Computed properties of SrCuIn (C2/m)

This crystal was modelled from SrAgIn (C2/m) by replacing Ag by Cu.

The geometry is from r2SCAN (500 eV cutoff) under symmetry constraints. Values from the hybrid HSE06 follow a separate relaxation.

Computing times, on virtual CPUs of a shared AMD EPYC server
Method | k-points | One run
r2SCAN | 8×8×6 | 82 s on 1 CPU
r2SCAN+SOC | 8×8×6 | 95 s on 2 CPUs
HSE06 | 7×7×5 | 40 s on 6 CPUs
HISS | 7×7×5 | 41 s on 6 CPUs
One run is the wall time to compute the 6-atom cell from scratch, at fixed geometry with those k-points, plus any analysis of its bands, orbitals and charges, which differs between methods.

The plasma energy is the unscreened one, from the bands' slopes on the Fermi surface, which was sampled on a fine grid of its own, and not on the k-mesh. It is not the plasmon's energy, which is shifted by transitions between bands. Among metals that have been measured, Drude fits to optical data mostly come within 10% of such values for simple and noble metals. They are up to about 40% lower for transition metals and their compounds, and lower still for strongly correlated ones. The mean over directions is a root mean square. The resistivity is only the part that phonons cause in a perfect, ordered crystal, by the Boltzmann equation with harmonic phonons and no thermal expansion. In tests, half of 74 compounds measured 1.1 to 2 times r2SCAN's value, or 1.2 to 2.1 times PBEsol's, in part from their defects. A quarter measured more, carbides often several times as much, and a few about a third less than was computed. The mean over directions is the inverse of the mean conductivity, and is near a polycrystal's value. HSE06 tends to make a metal's bands too wide and its moments too large, so a GGA is often nearer to measurement.

Property | r2SCAN | HSE06
Formation energy (eV/atom) | −0.308 | −0.286
Volume per atom (Å³) | 25.57 | 26.32
Resistivity from phonons at 300 K (mean over directions), in μΩ cm | 32.8 | n/a
Drude plasma energy (mean over directions), in eV | 3.86 | n/a

It has no band gap in r2SCAN. It has none in HSE06 or HISS either.

At 0 K, r2SCAN finds no imaginary vibration in a supercell of 48 atoms.

The crystal is monoclinic (C2/m). Its primitive cell in extended XYZ format, in Å:
6
Lattice="5.7021 -2.1912 0.4189 5.7021 2.1912 0.4189 -4.8447 0 5.7832" pbc="T T T"
Sr -0.691 0 1.864
Sr 7.251 0 4.757
Cu 2.717 0 2.171
Cu 3.843 0 4.45
In -1.015 0 5.434
In 7.575 0 1.187